Relaxed structures: BiSb3Se3Te3

One point defect at a time was put into BiSb3Se3Te3: Sb-on-Se antisite (next to 3 Sb); Sb-on-Se antisite (next to 3 Bi and 3 Sb); Se interstitial. The perfect cell has 30 atoms. Its lattice was held, and the atoms relaxed.

BiSb3Se3Te3 (Cm), relaxed in PBE+D3(BJ) (VASP):
{"group": "Cm", "cell": {"a": 7.23, "b": 4.174, "c": 19.527, "beta": 97.09}, "sites": [["Bi", "2a", 0.3051, 0.5, 0.4136], ["Sb", "2a", 0.1944, 0.5, 0.0857], ["Sb", "2a", 0.2008, 0, 0.6035], ["Sb", "2a", 0.3013, 0, 0.9024], ["Se", "2a", 0.0044, 0.5, 0.5123], ["Se", "2a", 0.3933, 0.5, 0.6801], ["Se", "2a", 0.4983, 0.5, 0.995], ["Te", "2a", 0.1043, 0.5, 0.8122], ["Te", "2a", 0.1064, 0, 0.3186], ["Te", "2a", 0.3918, 0, 0.1766]]}

A neutral Sb-on-Se antisite (next to 3 Sb) in BiSb3Se3Te3 (Cm), 30-atom cell, spin-polarized, relaxed in PBE+D3(BJ) (VASP):
30
Lattice="-6.2617 3.6152 0 6.2617 3.6152 0 -2.0872 -1.2051 -19.3779" pbc="T T T"
Sb -0.001 0.01 -17.696
Sb -2.086 3.616 -17.691
Sb 2.096 3.61 -17.696
Te -2.089 1.203 -15.933
Te 2.084 1.205 -15.933
Te 0.002 4.822 -15.946
Te -4.172 2.411 -13.246
Te 0.005 2.408 -13.246
Te 4.175 2.416 -13.246
Bi -0.003 0.005 -11.397
Bi -2.087 3.615 -11.351
Bi 2.091 3.61 -11.397
Se -2.094 1.243 -9.532
Se -4.145 4.796 -9.532
Se -0.029 4.804 -9.509
Sb -4.171 2.412 -7.679
Sb -0.004 2.416 -7.687
Sb -2.084 6.019 -7.687
Se -6.255 3.606 -6.24
Se 2.082 3.625 -6.24
Sb -2.081 3.619 -5.938
Te -2.086 1.189 -3.63
Te 2.074 1.214 -3.63
Te 0.004 4.823 -3.643
Sb -4.161 2.418 -1.868
Sb -0.013 2.416 -1.869
Sb -2.089 6.011 -1.869
Se -6.261 3.608 -0.088
Se -2.094 3.611 -0.093
Se 2.081 3.619 -0.088

A neutral Sb-on-Se antisite (next to 3 Bi and 3 Sb) in BiSb3Se3Te3 (Cm), 30-atom cell, spin-polarized, relaxed in PBE+D3(BJ) (VASP):
30
Lattice="-6.2617 3.6152 0 6.2617 3.6152 0 -2.0872 -1.2051 -19.3779" pbc="T T T"
Sb -6.264 3.612 -17.718
Sb -2.091 3.615 -17.718
Sb 2.09 3.617 -17.725
Te -2.083 1.207 -15.952
Te 2.08 1.204 -15.955
Te -0.005 4.815 -15.955
Te -4.129 2.382 -13.27
Te -0.039 2.388 -13.263
Te 4.173 2.464 -13.27
Bi -6.238 3.595 -11.402
Bi -2.093 3.646 -11.402
Bi 2.068 3.604 -11.393
Sb -2.085 1.206 -9.455
Se 2.083 1.205 -9.425
Se -0.003 4.816 -9.425
Sb -4.148 2.408 -7.635
Sb -0.021 2.398 -7.628
Sb 4.186 2.434 -7.635
Se -0.069 0.043 -6.111
Se -2.085 3.534 -6.111
Se 2.147 3.65 -6.122
Te -2.089 1.204 -3.672
Te 2.089 1.21 -3.66
Te 0.005 4.819 -3.66
Sb -4.171 2.409 -1.913
Sb -0.005 2.407 -1.906
Sb 4.175 2.414 -1.913
Se -0.005 -0.004 -0.101
Se -2.093 3.612 -0.101
Se 2.095 3.62 -0.108

A neutral Se interstitial in BiSb3Se3Te3 (Cm), 30-atom cell, relaxed in PBE+D3(BJ) (VASP):
31
Lattice="-6.2617 3.6152 0 6.2617 3.6152 0 -2.0872 -1.2051 -19.3779" pbc="T T T"
Sb -0.113 0.122 -17.955
Sb 1.9 3.69 -17.997
Sb -2.167 3.906 -17.798
Te 1.85 1.367 -16.164
Te 0.135 5.09 -16.166
Te -2.314 0.328 -15.882
Se -1.659 2.75 -15.432
Te -4.099 2.341 -13.001
Te 0.167 2.338 -12.923
Te -1.997 5.905 -12.931
Bi -1.99 3.507 -11.158
Bi -6.15 3.517 -11.142
Bi 2.205 3.559 -11.117
Se -4.1 4.769 -9.267
Se 0.069 4.774 -9.267
Se -1.996 1.156 -9.234
Sb -4.099 2.382 -7.552
Sb 0.071 2.378 -7.551
Sb -2.018 5.989 -7.551
Se -6.205 3.603 -6.078
Se -2.03 3.595 -6.068
Se 2.147 3.597 -6.067
Te -2.161 1.293 -3.75
Te 2.025 1.296 -3.736
Te -0.056 4.933 -3.728
Sb -4.245 2.527 -2.003
Sb -0.094 2.528 -2.041
Sb 4.093 2.511 -2.024
Se -0.067 0.112 -0.283
Se 1.928 3.745 -0.254
Se -2.117 3.773 -0.202
